Computed properties of InAs2AlN4 (P-4m2)

InAs2AlN4 was built from InGa2AlN4 (P-4m2; itself made from GaAlN2 by substitution) by replacing Ga by As.

PBE: plane-wave DFT (VASP), gave the structure
PET-OMat-S: machine-learned potential, relaxed for itself

Computing times, on virtual CPUs of a shared server
Method | k-points | One run
PBE (VASP) | 11×11×4 | 1.9 min on 1 CPU
PET-OMat-S | n/a | under 1 s on 1 CPU
One run is the wall time to compute the 8-atom cell from scratch, at fixed geometry with those k-points, plus any analysis of its bands, orbitals and charges, which differs between methods.

A machine-learned potential finds that this structure, once disturbed, distorts and gains at least 198 meV per atom. The density of states is a broadened average over interpolated bands, and can be 20% or more from the value at the Fermi level itself.

The crystal is tetragonal (P-4m2). Its primitive cell in POSCAR format:
InAs2AlN4
1.0
3.5851 0 0
0 3.5851 0
0 0 8.6841
N Al As In
4 1 2 1
Direct
0.5 0 0.1016
0 0.5 0.8984
0.5 0 0.6512
0 0.5 0.3488
0.5 0.5 0
0 0 0.7702
0 0 0.2298
0.5 0.5 0.5

Method | Formation energy (eV/atom) | Volume per atom (Å³) | Density of states at E_F (states/eV per atom)
PBE | 0.321 | 13.95 | 0.29
PET-OMat-S | 0.262 | 13.95 | n/a

It has no band gap in PBE.

At 0 K, PET-OMat-S finds it unstable, with imaginary vibration at the zone centre (down to 233i cm⁻¹). In PBE it is unstable against its elements.